Relaxed structures: Co4Pt3Pd

The amount of Ir in Co4Pt3Pd was varied, by putting it in place of one Pt atom (site 1 of 2) in cells of 32 and 16 atoms. In each cell the atoms and the lattice relaxed.

Ir substituting for Pt (site 1 of 2) in Co4Pt3Pd (P4/mmm), 8.33% Ir, spin-polarized, relaxed in PBEsol:
{"group": "I4/mmm", "cell": {"a": 5.31, "c": 29.215}, "sites": [["Co", "16m", 0.243, 0.243, 0.1875], ["Co", "16m", 0.2441, 0.2441, 0.4379], ["Ir", "2b", 0, 0, 0.5], ["Pd", "4d", 0, 0.5, 0.25], ["Pd", "4e", 0, 0, 0.2519], ["Pt", "2a", 0, 0, 0], ["Pt", "4c", 0, 0.5, 0], ["Pt", "4e", 0, 0, 0.1236], ["Pt", "4e", 0, 0, 0.373], ["Pt", "8g", 0, 0.5, 0.1252]]}

Ir substituting for Pt (site 1 of 2) in Co4Pt3Pd (P4/mmm), 16.7% Ir, spin-polarized, relaxed in PBEsol:
{"group": "I4/mmm", "cell": {"a": 3.75, "c": 29.179}, "sites": [["Co", "8g", 0, 0.5, 0.0616], ["Co", "8g", 0, 0.5, 0.1873], ["Ir", "2a", 0, 0, 0], ["Pd", "4e", 0, 0, 0.2501], ["Pt", "2b", 0, 0, 0.5], ["Pt", "4e", 0, 0, 0.1251], ["Pt", "4e", 0, 0, 0.3751]]}
